Relaxed structures: Mo3RuNi2Si3

In Mo3RuNi2Si3, every Ni atom was replaced by Co, Pd or Pt. Each began in the structure of Mo3RuNi2Si3, and the atoms and the lattice relaxed within its symmetry.

Mo3RuPt2Si3 (P3m1), held on the lattice of Mo3RuNi2Si3, relaxed in PBE (VASP):
{"group": "P3m1", "cell": {"a": 3.955, "c": 10.104}, "sites": [["Mo", "1a", 0, 0, 0.7603], ["Mo", "1c", "2/3", "1/3", 0.4032], ["Mo", "1c", "2/3", "1/3", 0.9104], ["Pt", "1a", 0, 0, 0.0255], ["Pt", "1c", "2/3", "1/3", 0.6476], ["Ru", "1b", "1/3", "2/3", 0.3298], ["Si", "1a", 0, 0, 0.2576], ["Si", "1b", "1/3", "2/3", 0.0944], ["Si", "1b", "1/3", "2/3", 0.5711]]}
